Orthorhombic FeNbO4 from first principles

FeNbO4 was built from FeVO4 (Cmcm) by replacing V by Nb.

Method
We optimised the atoms and lattice with plane-wave PBEsol in VASP, keeping the symmetry. For comparison we relaxed it with the machine-learned potential MACE-MPA-0.

Computing times, on virtual CPUs of a shared server
Method | k-points | One run
PBEsol (VASP) | 7×7×5 | 2.7 min on 8 CPUs
MACE-MPA-0 | n/a | under 1 s on 1 CPU
One run is the wall time to compute the 12-atom cell from scratch, at fixed geometry with those k-points, plus any analysis of its bands, orbitals and charges, which differs between methods.

PBEsol often misses the gap of magnetic compounds like this one. The spins were started parallel, and another order may lie lower.

Structure
{"space_group": "Cmcm (No. 63)", "abc_angstrom": [5.79, 8.639, 6.136], "angles": [90, 90, 90], "sites": [["O", "8g", 0.2638, 0.0181, 0.25], ["O", "8f", 0, 0.2772, 0.017], ["Nb", "4c", 0, 0.1486, 0.25], ["Fe", "4b", 0, 0.5, 0]]}

Nb has 4 O at 1.81 to 1.90 Å; Fe has 6 O at 1.93 to 2.06 Å.

Properties
Property | PBEsol | MACE-MPA-0
Formation energy (eV/atom) | −1.967 | n/a
Spin moment per atom (μB) | 0.80 | n/a
Volume per atom (Å³) | 12.79 | 13.70
Bulk modulus (GPa) | n/a | 75

It has no band gap in PBEsol.

Experiment
A sample of this composition has been made, with a cell that fits P42/mnm (quoted by Hiroi, 2015).

Stability
At 0 K, MACE-MPA-0 finds no imaginary vibration in a supercell of 48 atoms.